Relaxed structures: MgPtAs

Films of MgPtAs with (110) faces were cut to different thicknesses. Each has the bulk's composition, and bare surfaces. Indices refer to the conventional cell of the ordered crystal (F-43m). The in-plane lattice was held at the bulk's, and all atoms relaxed.

The (110) surface of MgPtAs (F-43m), 6.4 Å film, relaxed in r2SCAN:
9
Lattice="6.0599 0 0 0 4.285 0 0 0 17.2753" pbc="T T F"
Mg 3.024 2.142 6.532
As 5.911 2.142 6.48
Pt 4.659 0 6.605
Mg 0.081 0 8.638
As 3.053 0 8.638
Pt 1.493 2.142 8.638
Pt 4.659 0 10.67
Mg 3.024 2.142 10.743
As 5.911 2.142 10.796

The (110) surface of MgPtAs (F-43m), 6.4 Å film, relaxed in PBEsol:
9
Lattice="6.0454 0 0 0 4.2748 0 0 0 17.2753" pbc="T T F"
Mg 2.999 2.137 6.498
As 5.904 2.137 6.516
Pt 4.646 0 6.602
Mg 0.083 0 8.638
As 3.059 0 8.638
Pt 1.497 2.137 8.638
Pt 4.646 0 10.674
Mg 2.999 2.137 10.777
As 5.904 2.137 10.76

The (110) surface of MgPtAs (F-43m), 8.6 Å film, relaxed in r2SCAN:
12
Lattice="6.0599 0 0 0 4.285 0 0 0 19.413" pbc="T T F"
As 5.911 2.142 6.455
Mg 3.136 2.142 6.594
Pt 4.743 0 6.681
Pt 1.367 2.142 8.46
As 3.047 0 8.575
Mg 6.035 0 8.892
Mg 3.005 2.142 10.521
As 0.017 2.142 10.838
Pt 4.397 0 10.953
Pt 1.713 2.142 12.732
Mg 0.106 0 12.819
As 2.881 0 12.958

The (110) surface of MgPtAs (F-43m), 8.6 Å film, relaxed in PBEsol:
12
Lattice="6.0454 0 0 0 4.2748 0 0 0 19.413" pbc="T T F"
As 5.898 2.137 6.484
Mg 3.113 2.137 6.561
Pt 4.724 0 6.679
Pt 1.384 2.137 8.47
As 3.035 0 8.578
Mg 6.027 0 8.881
Mg 3.004 2.137 10.532
As 0.012 2.137 10.835
Pt 4.407 0 10.943
Pt 1.701 2.137 12.734
Mg 0.091 0 12.852
As 2.875 0 12.929

The (110) surface of MgPtAs (F-43m), 10.7 Å film, relaxed in r2SCAN:
15
Lattice="6.0599 0 0 0 4.285 0 0 0 21.5507" pbc="T T F"
Mg 3.146 2.142 6.537
As 5.951 2.142 6.48
Pt 4.747 0 6.653
Pt 1.464 2.142 8.484
As 3.059 0 8.572
Mg 0.028 0 8.828
Pt 4.344 0 10.775
Mg 2.849 2.142 10.775
As 6.012 2.142 10.775
Mg 0.028 0 12.722
As 3.059 0 12.979
Pt 1.464 2.142 13.067
Pt 4.747 0 14.897
Mg 3.146 2.142 15.013
As 5.951 2.142 15.07

The (110) surface of MgPtAs (F-43m), 10.7 Å film, relaxed in PBEsol:
15
Lattice="6.0454 0 0 0 4.2748 0 0 0 21.5507" pbc="T T F"
Mg 3.109 2.137 6.498
As 5.935 2.137 6.511
Pt 4.715 0 6.657
Pt 1.479 2.137 8.499
As 3.047 0 8.579
Mg 0.038 0 8.811
Pt 4.374 0 10.775
Mg 2.863 2.137 10.775
As 5.994 2.137 10.775
Mg 0.038 0 12.74
As 3.047 0 12.972
Pt 1.479 2.137 13.052
Pt 4.715 0 14.893
As 5.935 2.137 15.039
Mg 3.109 2.137 15.052

The (110) surface of MgPtAs (F-43m), 12.8 Å film, relaxed in r2SCAN:
18
Lattice="6.0599 0 0 0 4.285 0 0 0 23.6883" pbc="T T F"
Mg 3.195 2.142 6.49
As 5.986 2.142 6.453
Pt 4.774 0 6.675
Pt 1.51 2.142 8.411
As 3.083 0 8.559
Mg 0.078 0 8.853
Mg 2.857 2.142 10.711
Pt 4.377 0 10.803
As 5.955 2.142 10.805
As 2.925 0 12.883
Pt 1.347 2.142 12.885
Mg 5.887 0 12.977
Mg 3.107 2.142 14.836
As 0.053 2.142 15.13
Pt 4.54 0 15.277
Pt 1.744 2.142 17.013
Mg 0.165 0 17.198
As 2.956 0 17.235

The (110) surface of MgPtAs (F-43m), 12.8 Å film, relaxed in PBEsol:
18
Lattice="6.0454 0 0 0 4.2748 0 0 0 23.6883" pbc="T T F"
Mg 3.16 2.137 6.46
As 5.966 2.137 6.492
Pt 4.748 0 6.676
Pt 1.519 2.137 8.432
As 3.072 0 8.567
Mg 0.079 0 8.845
Mg 2.864 2.137 10.716
Pt 4.387 0 10.803
As 5.942 2.137 10.806
As 2.919 0 12.883
Pt 1.365 2.137 12.885
Mg 5.887 0 12.972
Mg 3.102 2.137 14.843
As 0.049 2.137 15.122
Pt 4.542 0 15.257
Pt 1.726 2.137 17.012
Mg 0.138 0 17.228
As 2.943 0 17.197
